Relaxed structures: Fe2PdNi5

Biaxial strain was applied to Fe2PdNi5 in the (001) plane. Positive strain is tensile. The atoms and the rest of the lattice relaxed, so that the only stress is the imposed one.

Fe2PdNi5 (Pbam), -1% biaxial strain in the (001) plane, spin-polarized, relaxed in PBEsol (VASP):
{"group": "Pbam", "cell": {"a": 4.992, "b": 9.97, "c": 3.576}, "sites": [["Fe", "4g", 0.2398, 0.1299, 0], ["Ni", "2b", 0, 0, 0.5], ["Ni", "4g", 0.244, 0.8714, 0], ["Ni", "4h", 0.0001, 0.2464, 0.5], ["Pd", "2d", 0, 0.5, 0.5]]}

Fe2PdNi5 (Pbam), -0.5% biaxial strain in the (001) plane, spin-polarized, relaxed in PBEsol (VASP):
{"group": "Pbam", "cell": {"a": 5.018, "b": 10.02, "c": 3.555}, "sites": [["Fe", "4g", 0.2395, 0.13, 0], ["Ni", "2b", 0, 0, 0.5], ["Ni", "4g", 0.2436, 0.8712, 0], ["Ni", "4h", 0.0002, 0.2467, 0.5], ["Pd", "2d", 0, 0.5, 0.5]]}

Fe2PdNi5 (Pbam), +0.5% biaxial strain in the (001) plane, spin-polarized, relaxed in PBEsol (VASP):
{"group": "Pbam", "cell": {"a": 5.068, "b": 10.121, "c": 3.512}, "sites": [["Fe", "4g", 0.2389, 0.1303, 0], ["Ni", "2b", 0, 0, 0.5], ["Ni", "4g", 0.2428, 0.8708, 0], ["Ni", "4h", 0.0004, 0.2473, 0.5], ["Pd", "2d", 0, 0.5, 0.5]]}

Fe2PdNi5 (Pbam), +1% biaxial strain in the (001) plane, spin-polarized, relaxed in PBEsol (VASP):
{"group": "Pbam", "cell": {"a": 5.093, "b": 10.171, "c": 3.491}, "sites": [["Fe", "4g", 0.2385, 0.1305, 0], ["Ni", "2b", 0, 0, 0.5], ["Ni", "4g", 0.2424, 0.8706, 0], ["Ni", "4h", 0.0005, 0.2476, 0.5], ["Pd", "2d", 0, 0.5, 0.5]]}

Fe2PdNi5 (Pbam), +1% biaxial strain in the (001) plane, other dimensions held, spin-polarized, relaxed in PBEsol (VASP):
{"group": "Pbam", "cell": {"a": 5.093, "b": 10.171, "c": 3.533}, "sites": [["Fe", "4g", 0.2388, 0.1304, 0], ["Ni", "2b", 0, 0, 0.5], ["Ni", "4g", 0.2426, 0.8707, 0], ["Ni", "4h", 0.0006, 0.2472, 0.5], ["Pd", "2d", 0, 0.5, 0.5]]}
